Relaxed structures: SiGe5N8

In SiGe5N8, every N atom was replaced by P or As. Each began in the structure of SiGe5N8, and the atoms and the lattice relaxed within its symmetry.

SiGe5P8 (Pm), unstable to distortion according to a learned potential, relaxed in r2SCAN (VASP):
{"group": "Pm", "cell": {"a": 9.848, "b": 3.75, "c": 9.892, "beta": 119.3}, "sites": [["Ge", "1a", 0.4056, 0, 0.2341], ["Ge", "1a", 0.8203, 0, 0.6079], ["Ge", "1b", 0.1745, 0.5, 0.4025], ["Ge", "1b", 0.2164, 0.5, 0.8354], ["Ge", "1b", 0.5932, 0.5, 0.7881], ["P", "1a", 0.0321, 0, 0.2562], ["P", "1a", 0.3512, 0, 0.9764], ["P", "1a", 0.6096, 0, 0.656], ["P", "1a", 0.6759, 0, 0.3425], ["P", "1b", 0.3202, 0.5, 0.6703], ["P", "1b", 0.3979, 0.5, 0.3714], ["P", "1b", 0.6552, 0.5, 0.049], ["P", "1b", 0.969, 0.5, 0.6221], ["Si", "1a", 0.7788, 0, 0.1881]]}
